Relaxed structures: Sn2S2SeTe

One point defect at a time was put into strained Sn2S2SeTe: Sn vacancy (next to 3 Se and 3 Te); S-on-Sn antisite (next to 3 Se and 3 Te); Sn-on-Te antisite. The perfect cell has 24 atoms. Its lattice was held, and the atoms relaxed.

A neutral Sn vacancy (next to 3 Se and 3 Te) in Sn2S2SeTe (P3m1), under -0.75% of biaxial strain in the (0001) plane (on the ordered crystal's own axes), 24-atom cell, relaxed in PBE+D3(BJ) (VASP):
23
Lattice="-7.5285 0 0 3.7643 6.5199 0 0 0 -12.2492" pbc="T T T"
Se -1.71 3.179 -12.217
Sn -6.032 1.005 -11.461
Sn 0.011 4.789 -11.121
Sn -3.664 4.299 -10.909
Te -0.265 1.748 -8.98
Te 1.921 5.802 -9
Te -3.337 1.737 -8.858
Te -1.791 6.036 -8.902
S -5.639 3.216 -5.985
S -1.858 3.246 -5.955
S -3.748 6.417 -5.902
S -0.005 6.421 -5.894
Sn -3.763 2.119 -4.518
Sn 0.013 2.124 -4.507
Sn -1.873 5.366 -4.407
Sn 1.893 5.357 -4.445
S -1.875 1.056 -3.062
S -5.661 1.063 -3.04
S -3.756 4.234 -3.015
S 0.02 4.273 -3.002
Se 3.399 6.307 -0.407
Se -3.736 0.4 -0.317
Se 1.853 3.393 -0.224

A neutral S-on-Sn antisite (next to 3 Se and 3 Te) in Sn2S2SeTe (P3m1), under -0.75% of biaxial strain in the (0001) plane (on the ordered crystal's own axes), 24-atom cell, relaxed in PBE+D3(BJ) (VASP):
{"group": "P3m1", "cell": {"a": 7.529, "c": 12.249}, "sites": [["S", "1a", 0, 0, 0.2494], ["S", "1a", 0, 0, 0.8694], ["S", "1c", "2/3", "1/3", 0.4885], ["S", "3d", 0.0003, 0.5002, 0.2492], ["S", "3d", 0.1672, 0.3344, 0.4867], ["Se", "1c", "2/3", "1/3", 0.026], ["Se", "3d", 0.1554, 0.3108, 0.018], ["Sn", "1b", "1/3", "2/3", 0.3669], ["Sn", "3d", 0.0034, 0.5017, 0.8981], ["Sn", "3d", 0.3328, 0.1664, 0.3675], ["Te", "1b", "1/3", "2/3", 0.7345], ["Te", "3d", 0.322, 0.161, 0.7356]]}

A neutral Sn-on-Te antisite in Sn2S2SeTe (P3m1), under -0.75% of biaxial strain in the (0001) plane (on the ordered crystal's own axes), 24-atom cell, relaxed in PBE+D3(BJ) (VASP):
24
Lattice="-7.5285 0 0 3.7643 6.5199 0 0 0 -12.2492" pbc="T T T"
Sn -0.009 4.166 -11.287
Sn -3.773 4.342 -11.055
Sn -5.677 1.085 -10.869
Sn -1.869 1.085 -10.869
Te -3.773 2.33 -8.854
Te -1.936 5.291 -8.873
Te 1.918 5.291 -8.873
Sn -0.009 3.023 -8.51
S -0.009 0.021 -5.982
S -1.859 3.214 -5.96
S 1.841 3.214 -5.96
S -0.009 6.486 -5.999
Sn -3.773 2.122 -4.49
Sn -1.89 5.416 -4.53
Sn 1.872 5.416 -4.53
Sn -0.009 2.134 -4.437
S -3.773 4.338 -3.099
S -0.009 4.34 -3.055
S -5.642 1.031 -3.039
S -1.904 1.031 -3.039
Se -5.536 3.162 -0.467
Se -2.01 3.162 -0.467
Se -0.009 0.012 -0.338
Se -3.773 0.005 -0.214
